Relaxed structures: MnFe5

Films of MnFe5 with (100) faces were cut to different thicknesses. Each has the bulk's composition, and bare surfaces. Indices refer to the conventional cell of the ordered crystal (P2/m). On the cubic axes of the simpler crystal in which Mn and Fe aren't told apart, (100) is of the type {111}. The in-plane lattice was held at the bulk's, and all atoms relaxed.

The (100) surface of MnFe5 (P2/m), 4.8 Å film, spin-polarized, relaxed in PBEsol:
12
Lattice="3.9433 0 0 0 6.8306 0 0 0 17.0123" pbc="T T F"
Fe 1.972 5.666 6.694
Fe 0 2.313 6.752
Fe 0 0.009 7.365
Mn 1.972 3.426 7.518
Fe 1.972 1.125 7.919
Fe 0 4.568 7.884
Fe 0 2.267 9.129
Fe 1.972 5.71 9.093
Mn 1.972 3.409 9.494
Fe 0 6.826 9.647
Fe 1.972 1.168 10.318
Fe 0 4.521 10.261

The (100) surface of MnFe5 (P2/m), 7.2 Å film, spin-polarized, relaxed in PBEsol (doubtful):
18
Lattice="3.9433 0 0 0 6.8306 0 0 0 19.4131" pbc="T T F"
Fe 0 2.344 6.648
Fe 1.972 5.616 6.64
Fe 0 0.012 7.298
Mn 1.972 3.392 7.528
Fe 1.972 1.115 7.981
Fe 0 4.573 7.98
Fe 0 2.275 8.96
Fe 1.972 5.694 8.952
Fe 0 0.003 9.707
Mn 1.972 3.418 9.707
Fe 1.972 1.142 10.461
Fe 0 4.561 10.453
Fe 0 2.263 11.433
Fe 1.972 5.721 11.432
Mn 1.972 3.444 11.885
Fe 0 6.824 12.115
Fe 1.972 1.22 12.773
Fe 0 4.492 12.765

The (100) surface of MnFe5 (P2/m), 9.6 Å film, spin-polarized, relaxed in PBEsol (doubtful):
24
Lattice="3.9433 0 0 0 6.8306 0 0 0 21.8138" pbc="T T F"
Fe 1.972 5.646 6.636
Fe 0 2.311 6.651
Fe 0 0.009 7.319
Mn 1.972 3.393 7.565
Fe 0 4.575 7.935
Fe 1.972 1.109 7.969
Fe 0 2.271 8.95
Fe 1.972 5.69 8.945
Mn 1.972 3.412 9.695
Fe 0 6.829 9.684
Fe 1.972 1.148 10.486
Fe 0 4.549 10.477
Fe 0 2.288 11.337
Fe 1.972 5.689 11.327
Fe 0 0.008 12.13
Mn 1.972 3.426 12.118
Fe 1.972 1.147 12.869
Fe 0 4.566 12.864
Fe 1.972 5.728 13.844
Fe 0 2.262 13.879
Mn 1.972 3.445 14.249
Fe 0 6.828 14.495
Fe 1.972 1.192 15.178
Fe 0 4.526 15.163
